Pb3VN3 (Cmcm)

This crystal was derived from Ca3VN3 (Cmcm) by replacing Ca by Pb.

How was it computed?
The geometry is from PBEsol (Quantum ESPRESSO, 45 Ry cutoff) under symmetry constraints. Single-point runs followed with LAK (VASP). Values from the machine-learned potential PET-OMAD-S and PBE (VASP) follow a separate relaxation.

Computing times, on virtual CPUs of a shared server
Method | k-points | One run
PBEsol (Quantum ESPRESSO) | 5×5×7 | 2.8 min on 8 CPUs
PBE (VASP) | 5×5×7 | not given
LAK (VASP) | 5×5×7 | not given
PET-OMAD-S | n/a | under 1 s on 1 CPU
One run is the wall time to compute the 14-atom cell from scratch, at fixed geometry with those k-points, plus any analysis of its bands, orbitals and charges, which differs between methods.

A machine-learned potential finds that this structure, once disturbed, distorts and gains at least 55 meV per atom. The density of states is a broadened average over interpolated bands, and can be 20% or more from the value at the Fermi level itself.

Where are the atoms?
The crystal is orthorhombic, Cmcm (No. 63), with a = 8.612 Å, b = 10.941 Å, c = 5.382 Å. Its sites are N 8g (0.183, 0.3992, 1/4), 4c (0, 0.1587, 1/4); Pb 8g (0.292, 0.1163, 1/4), 4c (0, 0.1261, 3/4); V 4c (0, 0.3228, 1/4).

What does the calculation predict?
Property | Method and value
Formation energy (eV/atom) | PBEsol gives 0.180, PET-OMAD-S gives 0.159, PBE gives 0.224
Volume per atom (Å³) | PBEsol gives 18.11, PET-OMAD-S gives 18.15, PBE gives 19.14
Density of states within 0.4 eV of E_F (states/eV per atom) | PBEsol gives 0.34, LAK gives 0.25, PBE gives 0.33

It has no band gap in PBEsol. Local-orbital WC in the program SIESTA disagrees on the formation energy, giving −0.004 eV/atom.

What is known of its stability?
At 0 K, PET-OMAD-S finds it unstable, with imaginary vibration at the zone centre (down to 129i cm⁻¹). In PBEsol it is unstable against its elements.